Relaxed structures: La2O3

Superlattices of La2O3 and Lu2O3 were built with (11-20) interfaces. Each has n planes of La and then n of Lu, and n was varied. Each stands free: its atoms and lattice relaxed, so the two kinds of layer share one in-plane lattice. The two pure crystals are given unstrained, in the same structure.

LaLuO3 (P2/m), 1 + 1 superlattice, unstable to distortion according to a learned potential, relaxed in PBEsol:
{"group": "P2/m", "cell": {"a": 5.907, "b": 3.771, "c": 6.449, "beta": 91.24}, "sites": [["La", "2n", 0.2333, 0.5, 0.8265], ["Lu", "2m", 0.2661, 0, 0.3334], ["O", "1a", 0, 0, 0], ["O", "1f", 0, 0.5, 0.5], ["O", "2m", 0.3614, 0, 0.6545], ["O", "2n", 0.3445, 0.5, 0.1831]]}

LaLuO3 (P2/m), 1 + 1 superlattice, unstable to distortion according to a learned potential, relaxed in r2SCAN:
{"group": "P2/m", "cell": {"a": 5.975, "b": 3.791, "c": 6.486, "beta": 91.35}, "sites": [["La", "2n", 0.2332, 0.5, 0.8262], ["Lu", "2m", 0.2675, 0, 0.3334], ["O", "1a", 0, 0, 0], ["O", "1f", 0, 0.5, 0.5], ["O", "2m", 0.362, 0, 0.6539], ["O", "2n", 0.3439, 0.5, 0.184]]}

LaLuO3 (P2/c), 2 + 2 superlattice, relaxed in PBEsol:
{"group": "P2/c", "cell": {"a": 5.842, "b": 7.408, "c": 6.557, "beta": 91.72}, "sites": [["La", "4g", 0.2412, 0.3634, 0.4178], ["Lu", "4g", 0.2518, 0.1174, 0.9002], ["O", "2e", 0, 0.099, 0.25], ["O", "2e", 0, 0.3382, 0.75], ["O", "4g", 0.3426, 0.3628, 0.0751], ["O", "4g", 0.3614, 0.1121, 0.5894]]}

LaLuO3 (P2/c), 2 + 2 superlattice, relaxed in r2SCAN:
{"group": "P2/c", "cell": {"a": 5.903, "b": 7.446, "c": 6.6, "beta": 91.84}, "sites": [["La", "4g", 0.2419, 0.3629, 0.4178], ["Lu", "4g", 0.2522, 0.117, 0.8991], ["O", "2e", 0, 0.0977, 0.25], ["O", "2e", 0, 0.3366, 0.75], ["O", "4g", 0.3416, 0.3621, 0.0746], ["O", "4g", 0.3616, 0.1115, 0.5895]]}
